Relaxed structures: Ga2Al3P5

Films of Ga2Al3P5 with (100) faces were cut to different thicknesses. Each has the bulk's composition, and bare surfaces. Indices refer to the conventional cell of the ordered crystal (C2). On the cubic axes of the simpler crystal in which Al and Ga aren't told apart, (100) is of the type {310}. The in-plane lattice was held at the bulk's, and all atoms relaxed.

Ga2Al3P5 (C2), relaxed in HSE06 (VASP):
{"group": "C2", "cell": {"a": 12.223, "b": 5.465, "c": 8.644, "beta": 134.99}, "sites": [["Al", "2a", 0, 0.3998, 0], ["Al", "4c", 0.1, 0.9001, 0.7999], ["Ga", "4c", 0.2, 0.4, 0.5998], ["P", "2b", 0, 0.1498, 0.5], ["P", "4c", 0.0997, 0.65, 0.2996], ["P", "4c", 0.1999, 0.1501, 0.0998]]}

The (100) surface of Ga2Al3P5 (C2), 4.3 Å film, relaxed in HSE06 (VASP):
10
Lattice="5.4652 0 0 0 8.644 0 0 0 16.4544" pbc="T T F"
P 0.624 5.396 6.463
P 3.786 2.464 7.149
Al 4.974 7.105 7.525
Ga 2.012 6.335 8.005
P 1.048 0 8.227
Al 4.853 4.322 8.227
Ga 2.012 2.309 8.45
Al 4.974 1.539 8.929
P 3.786 6.181 9.306
P 0.624 3.249 9.991

The (100) surface of Ga2Al3P5 (C2), 4.3 Å film, relaxed in PBEsol (VASP):
10
Lattice="5.4581 0 0 0 8.6289 0 0 0 16.4544" pbc="T T F"
P 0.624 5.376 6.454
P 3.77 2.467 7.124
Al 4.961 7.094 7.539
Ga 2.013 6.316 7.995
P 1.08 0 8.227
Al 4.841 4.315 8.227
Ga 2.013 2.314 8.459
Al 4.961 1.536 8.916
P 3.77 6.163 9.331
P 0.624 3.254 10.001

The (100) surface of Ga2Al3P5 (C2), 4.3 Å film, relaxed in r2SCAN (VASP):
10
Lattice="5.4639 0 0 0 8.6381 0 0 0 16.4544" pbc="T T F"
P 0.628 5.391 6.47
P 3.77 2.475 7.142
Al 4.975 7.088 7.55
Ga 2.017 6.356 7.991
P 1.058 0 8.227
Al 4.85 4.319 8.227
Ga 2.017 2.283 8.463
Al 4.975 1.551 8.904
P 3.77 6.164 9.313
P 0.628 3.248 9.984

The (100) surface of Ga2Al3P5 (C2), 8.6 Å film, relaxed in HSE06 (VASP):
20
Lattice="5.4652 0 0 0 8.644 0 0 0 20.77" pbc="T T F"
P 0.541 4.854 6.426
Al 0.425 2.446 7.323
P 3.527 2.666 7.255
Ga 1.647 6.482 7.632
P 0.905 0.11 8.124
Al 4.544 4.541 8.202
Ga 2.532 1.635 9.096
P 3.379 6.247 9.228
P 0.812 3.419 9.73
Al 4.915 7.975 9.895
Al 2.182 4.993 10.875
P 3.545 0.904 11.04
P 0.646 6.72 11.542
Ga 5.264 2.688 11.674
P 3.638 4.213 12.646
Al 1.811 8.426 12.568
Ga 4.379 6.485 13.138
Al 3.157 1.877 13.447
P 0.794 1.658 13.515
P 3.274 8.113 14.344

The (100) surface of Ga2Al3P5 (C2), 8.6 Å film, relaxed in PBEsol (VASP):
20
Lattice="5.4581 0 0 0 8.6289 0 0 0 20.77" pbc="T T F"
P 0.52 4.871 6.429
Al 0.478 2.478 7.312
P 3.517 2.661 7.253
Ga 1.625 6.472 7.655
P 0.906 0.115 8.107
Al 4.528 4.538 8.233
Ga 2.536 1.618 9.096
P 3.357 6.259 9.244
P 0.813 3.406 9.716
Al 4.916 7.976 9.884
Al 2.187 4.969 10.886
P 3.542 0.91 11.054
P 0.628 6.686 11.526
Ga 5.265 2.698 11.674
Al 1.799 8.407 12.537
P 3.635 4.201 12.663
Ga 4.354 6.472 13.115
P 0.788 1.655 13.517
Al 3.207 1.838 13.458
P 3.249 8.074 14.341

The (100) surface of Ga2Al3P5 (C2), 8.6 Å film, relaxed in r2SCAN (VASP):
20
Lattice="5.4639 0 0 0 8.6381 0 0 0 20.77" pbc="T T F"
P 0.532 4.883 6.423
Al 0.46 2.47 7.318
P 3.534 2.649 7.263
Ga 1.646 6.495 7.629
P 0.893 0.11 8.118
Al 4.546 4.533 8.199
Ga 2.519 1.626 9.096
P 3.375 6.235 9.221
P 0.812 3.417 9.733
Al 4.905 7.96 9.891
Al 2.174 4.999 10.879
P 3.544 0.903 11.037
P 0.643 6.724 11.549
Ga 5.251 2.695 11.674
Al 1.814 8.426 12.571
P 3.625 4.21 12.652
Ga 4.378 6.463 13.141
P 0.802 1.671 13.507
Al 3.192 1.85 13.452
P 3.264 8.075 14.347

The (100) surface of Ga2Al3P5 (C2), 12.9 Å film, relaxed in HSE06 (VASP):
30
Lattice="5.4652 0 0 0 8.644 0 0 0 25.0855" pbc="T T F"
P 0.554 4.77 6.444
Al 0.354 2.344 7.3
P 3.497 2.679 7.258
Ga 1.706 6.428 7.567
P 0.907 0.06 8.076
Al 4.613 4.466 8.272
Ga 2.462 1.638 9.072
P 3.437 6.227 9.152
P 0.765 3.41 9.878
Al 4.958 7.923 9.87
Al 2.143 5.146 10.808
P 3.598 0.874 10.917
P 0.794 6.917 11.61
Ga 4.95 2.61 11.71
Al 2.135 0.001 12.543
P 3.535 4.323 12.543
Ga 4.95 6.036 13.375
P 0.794 1.728 13.475
P 3.598 7.771 14.169
Al 2.143 3.499 14.277
Al 4.958 0.723 15.215
P 0.765 5.236 15.208
P 3.437 2.419 15.933
Ga 2.462 7.008 16.014
Al 4.613 4.179 16.814
P 0.907 8.586 17.01
Ga 1.706 2.217 17.518
P 3.497 5.966 17.828
Al 0.354 6.302 17.786
P 0.554 3.876 18.641

The (100) surface of Ga2Al3P5 (C2), 12.9 Å film, relaxed in PBEsol (VASP):
30
Lattice="5.4581 0 0 0 8.6289 0 0 0 25.0855" pbc="T T F"
P 0.542 4.775 6.453
Al 0.39 2.375 7.321
P 3.482 2.681 7.252
Ga 1.69 6.419 7.588
P 0.91 0.059 8.066
Al 4.592 4.469 8.297
Ga 2.467 1.623 9.068
P 3.422 6.242 9.164
P 0.762 3.392 9.87
Al 4.965 7.919 9.869
Al 2.14 5.131 10.81
P 3.595 0.88 10.922
P 0.787 6.897 11.616
Ga 4.946 2.608 11.708
Al 2.127 0.001 12.543
P 3.541 4.315 12.543
Ga 4.946 6.023 13.378
P 0.787 1.733 13.47
P 3.595 7.751 14.163
Al 2.14 3.5 14.275
Al 4.965 0.711 15.216
P 0.762 5.238 15.216
P 3.422 2.389 15.922
Ga 2.467 7.007 16.017
Al 4.592 4.162 16.789
P 0.91 8.572 17.019
Ga 1.69 2.211 17.497
P 3.482 5.949 17.833
Al 0.39 6.256 17.765
P 0.542 3.855 18.633

The (100) surface of Ga2Al3P5 (C2), 12.9 Å film, relaxed in r2SCAN (VASP):
30
Lattice="5.4639 0 0 0 8.6381 0 0 0 25.0855" pbc="T T F"
P 0.547 4.796 6.445
Al 0.389 2.37 7.309
P 3.507 2.659 7.265
Ga 1.706 6.439 7.573
P 0.896 0.058 8.07
Al 4.61 4.461 8.268
Ga 2.456 1.621 9.068
P 3.434 6.218 9.153
P 0.763 3.407 9.878
Al 4.954 7.911 9.871
Al 2.14 5.144 10.812
P 3.593 0.872 10.914
P 0.79 6.911 11.616
Ga 4.944 2.605 11.706
Al 2.134 0.001 12.543
P 3.536 4.32 12.543
Ga 4.944 6.035 13.38
P 0.79 1.729 13.469
P 3.593 7.768 14.171
Al 2.14 3.496 14.273
Al 4.954 0.729 15.214
P 0.763 5.233 15.208
P 3.434 2.422 15.933
Ga 2.456 7.019 16.018
Al 4.61 4.179 16.818
P 0.896 8.581 17.015
Ga 1.706 2.201 17.513
P 3.507 5.98 17.82
Al 0.389 6.27 17.776
P 0.547 3.844 18.64

The (100) surface of Ga2Al3P5 (C2), 17.3 Å film, relaxed in HSE06 (VASP):
40
Lattice="5.4652 0 0 0 8.644 0 0 0 29.4011" pbc="T T F"
P 0.548 4.798 6.436
Al 0.389 2.388 7.321
P 3.509 2.666 7.268
Ga 1.697 6.453 7.567
P 0.912 0.078 8.08
Al 4.588 4.489 8.249
Ga 2.486 1.62 9.085
P 3.427 6.245 9.157
P 0.767 3.418 9.84
Al 4.969 7.932 9.873
Al 2.127 5.145 10.801
P 3.616 0.869 10.943
P 0.778 6.913 11.624
Ga 4.977 2.631 11.68
P 3.535 4.323 12.521
Al 2.164 8.6 12.567
P 0.838 1.72 13.415
Ga 4.874 6.078 13.375
Al 2.191 3.454 14.268
P 3.527 7.778 14.312
Al 4.924 0.87 15.133
P 0.795 5.19 15.089
P 3.57 2.604 15.986
Ga 2.141 6.89 16.026
Al 4.896 4.368 16.834
P 0.803 0.001 16.88
Ga 2.245 1.693 17.721
P 3.511 6.055 17.777
P 0.884 3.455 18.458
Al 4.86 7.823 18.6
Al 2.236 5.036 19.528
P 3.499 0.906 19.562
P 0.694 6.723 20.244
Ga 5.219 2.704 20.316
Al 1.856 8.479 21.152
P 3.645 4.246 21.321
Ga 4.429 6.515 21.834
P 0.776 1.658 22.133
Al 3.121 1.936 22.08
P 3.281 8.171 22.965

The (100) surface of Ga2Al3P5 (C2), 17.3 Å film, relaxed in PBEsol (VASP):
40
Lattice="5.4581 0 0 0 8.6289 0 0 0 29.4011" pbc="T T F"
P 0.53 4.82 6.45
Al 0.432 2.431 7.336
P 3.495 2.672 7.271
Ga 1.681 6.453 7.595
P 0.918 0.087 8.075
Al 4.568 4.497 8.282
Ga 2.491 1.615 9.091
P 3.41 6.267 9.177
P 0.764 3.407 9.836
Al 4.977 7.937 9.874
Al 2.122 5.134 10.809
P 3.614 0.88 10.956
P 0.768 6.897 11.632
Ga 4.975 2.634 11.682
P 3.541 4.318 12.525
Al 2.16 8.582 12.571
P 0.833 1.72 13.409
Ga 4.862 6.075 13.378
Al 2.191 3.447 14.268
P 3.519 7.761 14.322
Al 4.92 0.869 15.133
P 0.79 5.185 15.079
P 3.562 2.596 15.992
Ga 2.133 6.871 16.023
Al 4.889 4.364 16.83
P 0.812 8.628 16.876
Ga 2.246 1.682 17.719
P 3.498 6.048 17.769
P 0.885 3.436 18.445
Al 4.851 7.811 18.592
Al 2.248 5.009 19.527
P 3.494 0.91 19.565
P 0.681 6.678 20.224
Ga 5.22 2.702 20.31
Al 1.839 8.448 21.119
P 3.647 4.23 21.326
Ga 4.411 6.492 21.806
P 0.766 1.644 22.13
Al 3.161 1.886 22.065
P 3.259 8.126 22.951

The (100) surface of Ga2Al3P5 (C2), 17.3 Å film, relaxed in r2SCAN (VASP):
40
Lattice="5.4639 0 0 0 8.6381 0 0 0 29.4011" pbc="T T F"
P 0.542 4.825 6.438
Al 0.426 2.414 7.328
P 3.519 2.649 7.276
Ga 1.701 6.466 7.569
P 0.905 0.078 8.077
Al 4.589 4.484 8.249
Ga 2.481 1.611 9.082
P 3.425 6.237 9.156
P 0.766 3.416 9.844
Al 4.965 7.921 9.873
Al 2.126 5.145 10.805
P 3.612 0.869 10.942
P 0.775 6.908 11.63
Ga 4.971 2.626 11.682
P 3.535 4.319 12.522
Al 2.161 8.597 12.568
P 0.832 1.721 13.415
Ga 4.869 6.074 13.376
Al 2.187 3.453 14.267
P 3.523 7.771 14.313
Al 4.919 0.868 15.134
P 0.791 5.188 15.088
P 3.564 2.601 15.986
Ga 2.137 6.885 16.025
Al 4.893 4.363 16.833
P 0.803 0.002 16.879
Ga 2.239 1.695 17.719
P 3.507 6.051 17.771
P 0.88 3.453 18.459
Al 4.858 7.814 18.596
Al 2.233 5.038 19.528
P 3.498 0.905 19.557
P 0.693 6.722 20.245
Ga 5.213 2.711 20.319
Al 1.858 8.475 21.152
P 3.637 4.243 21.325
Ga 4.433 6.493 21.833
P 0.787 1.672 22.125
Al 3.158 1.908 22.073
P 3.274 8.134 22.963
